Relaxed structures: ZrSe2

The crystal structure of ZrSe2 was changed from P21/c to octahedral (1T), P42/nmc or Fm-3m. The composition was held, and the atoms and the lattice relaxed within each structure's symmetry.

ZrSe2 (P21/c), relaxed in optB88-vdW (VASP):
{"group": "P2_1/c", "cell": {"a": 6.42, "b": 6.768, "c": 6.626, "beta": 98.6}, "sites": [["Se", "4e", 0.0857, 0.1248, 0.8046], ["Se", "4e", 0.4209, 0.7269, 0.9985], ["Zr", "4e", 0.2877, 0.0609, 0.1974]]}

ZrSe2 (P-3m1), relaxed in optB88-vdW (VASP):
{"group": "P-3m1", "cell": {"a": 3.795, "c": 6.203}, "sites": [["Se", "2d", "1/3", "2/3", 0.2563], ["Zr", "1a", 0, 0, 0]]}

ZrSe2 (P42/nmc), unstable to distortion according to a learned potential, relaxed in rVV10 (our DFT code):
{"group": "P4_2/nmc", "origin": 2, "cell": {"a": 4.68, "c": 6.809}, "sites": [["Se", "4d", 0.25, 0.25, 0.0497], ["Zr", "2b", 0.25, 0.75, 0.75]]}

ZrSe2 (P42/nmc), unstable to distortion according to a learned potential, relaxed in optB88-vdW (VASP):
{"group": "P4_2/nmc", "origin": 2, "cell": {"a": 4.652, "c": 6.742}, "sites": [["Se", "4d", 0.25, 0.25, 0.0479], ["Zr", "2b", 0.25, 0.75, 0.75]]}

ZrSe2 (Fm-3m), unstable to distortion according to a learned potential, relaxed in rVV10 (our DFT code):
{"group": "Fm-3m", "cell": {"a": 6.647}, "sites": [["Se", "8c", 0.25, 0.25, 0.25], ["Zr", "4a", 0, 0, 0]]}

ZrSe2 (Fm-3m), unstable to distortion according to a learned potential, relaxed in optB88-vdW (VASP):
{"group": "Fm-3m", "cell": {"a": 6.602}, "sites": [["Se", "8c", 0.25, 0.25, 0.25], ["Zr", "4a", 0, 0, 0]]}
